Relaxed structures: MgCu2SiS4

The amount of Ag in MgCu2SiS4 was varied, by putting it in place of one Cu atom in cells of 32 and 16 atoms. In each cell the atoms and the lattice relaxed.

Ag substituting for Cu in MgCu2SiS4 (Pmn21), 12.5% Ag, relaxed in HSE06:
32
Lattice="-0.0001 -6.5227 -6.2344 0.0068 6.533 -6.2449 7.589 0.0094 -6.2438" pbc="T T T"
Cu 5.685 1.17 -15.609
Mg 7.589 -2.26 -15.472
S 5.512 -1.05 -14.824
S 7.58 2.033 -14.559
Ag 1.845 -1.136 -12.501
Cu 5.704 -1.135 -12.516
Si 7.558 2.086 -12.417
Mg 3.829 2.289 -12.413
S 7.578 -2.332 -11.818
S 5.884 -5.436 -11.68
S 5.843 1.039 -11.683
S 7.459 4.079 -11.691
S 1.749 1.233 -11.613
S 3.905 -2.093 -11.409
Cu 5.68 1.152 -9.36
Si 3.805 4.437 -9.366
Mg 7.569 -2.277 -9.344
Si 3.825 -2.114 -9.286
Cu 1.925 1.186 -9.293
S 3.817 2.409 -8.667
S 2.05 5.47 -8.744
S 3.804 -4.15 -8.631
S 2.086 -1.068 -8.583
S 5.546 -1.067 -8.556
Cu 1.887 -1.144 -6.259
Cu 5.711 -1.116 -6.254
Si 0.003 -4.385 -6.184
Mg 3.805 2.229 -6.191
S 1.724 1.08 -5.464
S 3.807 -1.995 -5.256
Cu 1.932 1.2 -3.152
S 0.011 1.994 -2.087

Ag substituting for Cu in MgCu2SiS4 (Pmn21), 12.5% Ag, relaxed in PBEsol:
32
Lattice="-0.0048 -6.3832 -6.1585 0.0101 6.4073 -6.1836 7.5457 0.0208 -6.1743" pbc="T T T"
Cu 5.654 1.178 -15.439
S 5.482 -0.969 -14.626
S 7.535 1.965 -14.43
Ag 1.838 -1.139 -12.364
Cu 5.684 -1.1 -12.38
Si 7.51 2.06 -12.278
Mg 3.804 2.241 -12.285
S 7.397 4.069 -11.578
S 5.839 -5.34 -11.511
S 5.803 1.004 -11.519
S 1.746 1.183 -11.454
S 3.898 -1.994 -11.311
Cu 5.653 1.145 -9.257
Si 3.786 4.369 -9.269
Mg 7.524 -2.21 -9.245
Si 3.805 -2.048 -9.18
Cu 1.913 1.191 -9.193
Mg 0.002 -2.195 -9.111
S 3.777 -4.106 -8.561
S 3.801 2.319 -8.603
S 2.032 5.406 -8.63
S 2.071 -0.989 -8.456
S 5.523 -0.996 -8.428
Cu 1.875 -1.11 -6.195
Cu 5.658 -1.085 -6.184
Si 0.003 -4.304 -6.113
Mg 3.782 2.175 -6.134
S -0.001 -2.237 -5.541
S 1.719 1.038 -5.374
S 3.773 -1.901 -5.23
Cu 1.916 1.19 -3.122
S 0.011 1.907 -2.102

Ag substituting for Cu in MgCu2SiS4 (Pmn21), 12.5% Ag, relaxed in r2SCAN:
32
Lattice="-0.0022 -6.4548 -6.2049 0.0094 6.472 -6.2227 7.5668 0.0155 -6.2182" pbc="T T T"
Cu 5.672 1.169 -15.548
Mg 7.567 -2.213 -15.4
S 5.496 -1.01 -14.742
S 7.557 2.004 -14.513
Ag 1.838 -1.13 -12.453
Cu 5.691 -1.113 -12.468
Si 7.532 2.072 -12.364
Mg 3.819 2.262 -12.369
S 7.56 -2.27 -11.785
S 5.865 -5.39 -11.609
S 5.822 1.02 -11.614
S 7.42 4.07 -11.645
S 1.751 1.223 -11.54
S 3.908 -2.051 -11.372
Mg 7.544 -2.24 -9.313
Cu 5.667 1.143 -9.322
Cu 1.92 1.185 -9.253
Si 3.795 4.404 -9.335
Si 3.816 -2.084 -9.246
S 2.04 5.438 -8.709
S 3.791 -4.132 -8.607
S 3.811 2.364 -8.645
S 2.078 -1.03 -8.531
S 5.534 -1.033 -8.5
Si 0.005 -4.342 -6.157
Cu 1.883 -1.121 -6.24
Cu 5.685 -1.096 -6.23
Mg 3.797 2.197 -6.173
S 1.723 1.061 -5.425
S 3.791 -1.951 -5.253
Cu 1.924 1.192 -3.145
S 0.013 1.954 -2.095

Ag substituting for Cu in MgCu2SiS4 (Pmn21), 25% Ag, relaxed in HSE06:
16
Lattice="-0.0083 -0.0051 6.2779 0.0051 6.5832 -0.0052 -7.6094 -0.0062 0.0103" pbc="T T T"
Si -0.032 2.125 0.072
Mg -3.769 2.255 0.064
S -1.73 1.04 0.813
S -0.139 4.129 0.755
S -5.873 1.226 0.865
S -3.684 4.463 1.047
Cu -1.918 1.144 3.143
Cu -5.678 1.223 3.186
Mg -0.021 4.256 3.216
Si -3.773 4.438 3.168
S -5.54 5.496 3.745
S -3.783 2.408 3.87
S -2.069 5.496 3.934
S -0.012 2.015 4.205
Ag -5.756 5.427 6.238
Cu -1.898 5.449 6.235

Ag substituting for Cu in MgCu2SiS4 (Pmn21), 25% Ag, relaxed in PBEsol:
16
Lattice="-0.0084 -0.0193 6.208 0.0123 6.443 -0.02 -7.5732 -0.0145 0.0103" pbc="T T T"
Mg -3.754 2.177 0.048
Si -0.032 2.069 0.068
S -0.142 4.092 0.721
S -1.726 0.985 0.84
S -5.839 1.162 0.886
S -3.658 4.402 0.992
Cu -1.902 1.119 3.107
Cu -5.651 1.203 3.146
Si -3.747 4.344 3.122
Mg -0.012 4.17 3.181
S -5.512 5.412 3.712
S -3.758 2.291 3.79
S -2.047 5.41 3.911
S -0.01 1.91 4.122
Ag -5.722 5.261 6.146
Cu -1.888 5.313 6.153

Ag substituting for Cu in MgCu2SiS4 (Pmn21), 25% Ag, relaxed in r2SCAN:
16
Lattice="-0.0097 -0.0104 6.2532 0.0086 6.5174 -0.0107 -7.5938 -0.0103 0.0119" pbc="T T T"
Si -0.032 2.099 0.073
Mg -3.757 2.212 0.057
S -0.149 4.111 0.742
S -1.726 1.009 0.832
S -5.855 1.211 0.886
S -3.666 4.428 1.025
Cu -1.909 1.127 3.13
Si -3.762 4.392 3.149
Cu -5.666 1.212 3.175
Mg -0.022 4.22 3.201
S -5.531 5.456 3.724
S -3.771 2.35 3.84
S -2.063 5.456 3.935
S -0.011 1.968 4.174
Ag -5.745 5.361 6.199
Cu -1.898 5.39 6.204
